Relaxed structures: In2SeS

One point defect at a time was put into In2SeS: S-on-Se antisite; In vacancy (next to 1 In and 3 Se); Se-on-In antisite (next to 1 In and 3 S). The perfect cell has 32 atoms. Its lattice was held, and the atoms relaxed.

In2SeS (Pmn21), relaxed in PBEsol (VASP):
{"group": "Pmn2_1", "cell": {"a": 4.038, "b": 10.854, "c": 4.454}, "sites": [["In", "2a", 0, 0.1356, 0.8939], ["In", "2a", 0, 0.374, 0.1255], ["S", "2a", 0, 0.5979, 0.9815], ["Se", "2a", 0, 0.8958, 0.9991]]}

A neutral S-on-Se antisite in In2SeS (Pmn21), 32-atom cell, relaxed in PBEsol (VASP):
32
Lattice="0 0 8.9077 8.0767 0 4.4539 0 10.8542 0" pbc="T T T"
S 0 1.084 0.072
In 0 6.812 0.547
In 1.961 1.465 1.706
S 2.023 6.482 2.132
Se 2.016 9.724 2.225
In 2.01 4.048 2.767
In 0 9.38 3.986
In 4.044 9.384 3.981
S 0 4.363 4.363
S 4.027 4.363 4.357
Se 0 1.129 4.455
Se 4.05 1.132 4.45
In 0 6.791 5.012
In 4.03 6.792 5.01
In 2.033 1.476 6.203
In 6.116 1.465 6.16
S 2.015 6.486 6.601
S 6.054 6.482 6.586
Se 1.999 9.739 6.704
Se 6.06 9.724 6.679
In 6.066 4.048 7.221
In 2.013 4.056 7.248
In 4.033 9.384 8.435
In 0 9.442 8.492
S 0 4.368 8.831
S 4.049 4.363 8.811
Se 4.027 1.132 8.904
In 4.046 6.792 9.464
In 6.044 1.476 10.657
S 6.062 6.486 11.054
Se 6.078 9.739 11.158
In 6.064 4.056 11.702

A neutral In vacancy (next to 1 In and 3 Se) in In2SeS (Pmn21), 32-atom cell, relaxed in PBEsol (VASP):
31
Lattice="0 0 8.9077 8.0767 0 4.4539 0 10.8542 0" pbc="T T T"
Se 0 1.11 0.054
In 0 6.748 0.592
In 2.001 1.294 1.853
S 1.976 6.417 2.222
Se 1.844 9.615 2.459
In 2.15 3.962 2.716
In 4.046 9.313 3.895
Se 0 1.595 4.419
S 0 3.82 4.396
S 4.133 4.349 4.352
Se 4.109 1.051 4.469
In 0 8.013 4.729
In 4.071 6.774 5.066
In 6.076 1.294 6.307
In 2.122 1.477 6.294
S 1.943 6.526 6.41
Se 1.93 9.712 6.638
S 6.101 6.417 6.676
Se 6.232 9.615 6.912
In 1.972 4.154 7.14
In 5.927 3.962 7.17
In 4.03 9.313 8.349
In 0 9.364 8.545
S 0 4.344 8.775
S 3.944 4.349 8.806
Se 3.968 1.051 8.923
In 4.006 6.774 9.52
In 5.955 1.477 10.748
S 6.134 6.526 10.864
Se 6.147 9.712 11.092
In 6.105 4.154 11.593

A neutral Se-on-In antisite (next to 1 In and 3 S) in In2SeS (Pmn21), 32-atom cell, relaxed in PBEsol (VASP):
32
Lattice="0 0 8.9077 8.0767 0 4.4539 0 10.8542 0" pbc="T T T"
Se 0.01 1.391 0.027
Se 0.15 6.728 0.464
In 2.056 1.496 1.833
S 1.894 6.573 1.824
Se 2.04 9.741 2.209
In 1.934 4.138 2.67
In 4.094 9.357 3.982
S 3.969 4.435 4.229
Se 0 1.114 4.423
Se 4.052 1.131 4.404
In 4.014 6.794 5.101
In 2.034 1.452 6.147
In 6.021 1.485 6.238
S 1.991 6.445 6.589
Se 2.039 9.724 6.695
Se 6.055 9.731 6.653
S 5.724 6.488 6.942
In 2.025 4.017 7.228
In 5.943 4.04 7.342
In 8.076 9.359 8.398
In 4.026 9.43 8.521
In 0.14 9.466 8.601
S 0.007 4.146 8.848
S 8.056 4.374 8.788
Se 4.06 1.155 8.954
S 3.92 4.223 8.982
In 4.219 6.73 9.142
In 8.064 6.793 9.471
In 6.098 1.424 10.696
S 6.051 6.486 11.011
Se 6.172 9.682 11.218
In 6.026 4.057 11.623
